Relaxed structures: GeSi2

In GeSi2, every Ge atom was replaced by C or Sn. Each began in the structure of GeSi2, and the atoms and the lattice relaxed within its symmetry.

GeSi2 (C2/m), relaxed in r2SCAN:
{"group": "C2/m", "cell": {"a": 12.921, "b": 3.899, "c": 5.511, "beta": 115.22}, "sites": [["Ge", "4i", 0.0858, 0, 0.9571], ["Si", "4i", 0.0837, 0.5, 0.7021], ["Si", "4i", 0.2481, 0.5, 0.6197]]}

CSi2 (C2/m), relaxed in r2SCAN:
{"group": "C2/m", "cell": {"a": 11.224, "b": 3.248, "c": 4.851, "beta": 115.57}, "sites": [["C", "4i", 0.0628, 0, 0.9668], ["Si", "4i", 0.0776, 0.5, 0.759], ["Si", "4i", 0.2318, 0, 0.3184]]}

CSi2 (C2/m), relaxed in PBEsol:
{"group": "C2/m", "cell": {"a": 11.228, "b": 3.193, "c": 4.877, "beta": 115.66}, "sites": [["C", "4i", 0.0615, 0, 0.1561], ["Si", "4i", 0.0771, 0.5, 0.3945], ["Si", "4i", 0.2315, 0, 0.1503]]}

SnSi2 (C2/m), relaxed in r2SCAN:
{"group": "C2/m", "cell": {"a": 13.542, "b": 4.103, "c": 5.837, "beta": 115.11}, "sites": [["Si", "4i", 0.0848, 0.5, 0.6785], ["Si", "4i", 0.2419, 0.5, 0.6012], ["Sn", "4i", 0.094, 0, 0.954]]}

SnSi2 (C2/m), relaxed in PBEsol:
{"group": "C2/m", "cell": {"a": 13.496, "b": 4.091, "c": 5.818, "beta": 115.1}, "sites": [["Si", "4i", 0.0848, 0.5, 0.6786], ["Si", "4i", 0.2419, 0.5, 0.6006], ["Sn", "4i", 0.0942, 0, 0.9545]]}

SnSi2 (C2/m), held on the lattice of GeSi2, relaxed in r2SCAN:
{"group": "C2/m", "cell": {"a": 12.92, "b": 3.9, "c": 5.51, "beta": 115.22}, "sites": [["Si", "4i", 0.0849, 0.5, 0.6784], ["Si", "4i", 0.2408, 0.5, 0.5969], ["Sn", "4i", 0.0947, 0, 0.9575]]}

SnSi2 (C2/m), held on the lattice of GeSi2, relaxed in PBEsol:
{"group": "C2/m", "cell": {"a": 12.902, "b": 3.896, "c": 5.501, "beta": 115.21}, "sites": [["Si", "4i", 0.0849, 0.5, 0.6787], ["Si", "4i", 0.2404, 0.5, 0.5959], ["Sn", "4i", 0.0951, 0, 0.9586]]}
